Sr2MnZnO2Se2 (Cm)

This crystal was derived from Sr2MnZnO2S2 (P3m1) by replacing S by Se.

How was it computed?
Structure relaxed by r2SCAN in a DFT program. Relaxed separately: the hybrid HSE06 and PBEsol.

Computing times, on virtual CPUs of a shared AMD EPYC server
Method | k-points | One run
r2SCAN | 7×4×3 | 2.3 min on 2 CPUs
PBEsol | 7×4×3 | 97 s on 2 CPUs
r2SCAN+rVV10 | 7×4×3 | 80 s on 2 CPUs
HSE06 | 3×2×1 | 51 s on 2 CPUs
r2SCANh | 4×3×2 | 73 s on 6 CPUs
PBEsol+DMFT (w2dynamics) | 10×10×4 | not given
One run is the wall time to compute the 16-atom cell from scratch, at fixed geometry with those k-points, plus any analysis of its bands, orbitals and charges, which differs between methods. Semilocal runs correct the energies, forces and stresses of HSE06 and r2SCANh for a coarse k-mesh, and a single run's time leaves them out. DMFT's k-points and times are for primitive cells, which can have fewer atoms, and one run covers its bands and all the iterations of its loop.

The relaxed crystal lies within 0.1 Å of the higher symmetry P3m1. In a test of crystals so near a higher symmetry, about one in twenty had stopped over 1 meV per atom short of its minimum. The formation energy's elemental references include antiferromagnetic fcc Mn. The HSE06 k-mesh is coarse, which can put its gap about 0.1 eV off. Bulk Sr2MnZnO2Se2 was computed with one antiparallel order, which can lower its symmetry. At its relaxed geometry under PBEsol, the parallel order ends about 215 meV per magnetic atom higher, and no other order was tried.

Where are the atoms?
{"space_group": "Cm (No. 8)", "abc_angstrom": [7.004, 4.047, 11.851], "angles": [90, 90.08, 90], "sites": [["O", "2a", 0.6672, 0, 0.9351], ["O", "2a", 0.6662, 0, 0.4386], ["Se", "2a", 0.0001, 0, 0.6975], ["Se", "2a", 0.3341, 0, 0.1925], ["Mn", "2a", 0.6647, 0, 0.2766], ["Zn", "2a", 0.6669, 0, 0.7765], ["Sr", "2a", 0.0008, 0, 0.9948], ["Sr", "2a", 0.3332, 0, 0.499]]}

What is known of its stability?
At 0 K, r2SCAN finds no imaginary vibration at the zone centre.

What does the calculation predict?
Band gap (eV): r2SCAN gives 1.95, HSE06 gives 2.77, PBEsol gives 1.22
Formation energy (eV/atom): r2SCAN gives −2.057, HSE06 gives −1.975, PBEsol gives −1.757
Volume per atom (Å³): r2SCAN gives 21.00, HSE06 gives 21.24, PBEsol gives 20.23
Bulk modulus (GPa): PBEsol gives 61
Harmonic-mean electron mass (m_e): r2SCAN gives 0.237
Shear modulus (GPa): PBEsol gives 28

Dynamical mean-field theory (PBEsol+DMFT in w2dynamics; U = 6.8 eV and J = 0.76 eV on Mn d; a static U of 8 eV on O p and 3 eV on Se p) describes the paramagnet at 600 K. Such results depend on U and J, and a gap is typically 0.6 eV off. The paramagnet is an insulator, whose gap is set by a wide band with few states. It has a gap of about 2.1 eV and unscreened d moments of up to 4.8 μB.